Relaxed structures: NiZn

Films of NiZn with (110) faces were cut to different thicknesses. Each has the bulk's composition, and bare surfaces. The in-plane lattice was held at the bulk's, and all atoms relaxed.

The (110) surface of NiZn (P4/mmm), 3.8 Å film, relaxed in PBEsol (VASP):
4
Lattice="3.2285 0 0 0 3.7742 0 0 0 14.8871" pbc="T T F"
Zn 1.614 0 6.329
Ni 0 1.887 6.713
Ni 0 0 8.174
Zn 1.614 1.887 8.558

The (110) surface of NiZn (P4/mmm), 5.7 Å film, relaxed in PBEsol (VASP):
6
Lattice="3.2285 0 0 0 3.7742 0 0 0 16.7742" pbc="T T F"
Zn 1.614 0 6.426
Ni 0 1.887 6.633
Ni 0 0 8.387
Zn 1.614 1.887 8.387
Ni 0 1.887 10.141
Zn 1.614 0 10.348

The (110) surface of NiZn (P4/mmm), 7.5 Å film, relaxed in PBEsol (VASP):
8
Lattice="3.2285 0 0 0 3.7742 0 0 0 18.6613" pbc="T T F"
Zn 1.614 0 6.417
Ni 0 1.887 6.639
Ni 0 0 8.354
Zn 1.614 1.887 8.425
Zn 1.614 0 10.236
Ni 0 1.887 10.308
Ni 0 0 12.023
Zn 1.614 1.887 12.244

The (110) surface of NiZn (P4/mmm), 9.4 Å film, relaxed in PBEsol (VASP):
10
Lattice="3.2285 0 0 0 3.7742 0 0 0 20.5483" pbc="T T F"
Zn 1.614 0 6.419
Ni 0 1.887 6.636
Ni 0 0 8.36
Zn 1.614 1.887 8.417
Zn 1.614 0 10.274
Ni 0 1.887 10.274
Zn 1.614 1.887 12.131
Ni 0 0 12.189
Ni 0 1.887 13.912
Zn 1.614 0 14.13
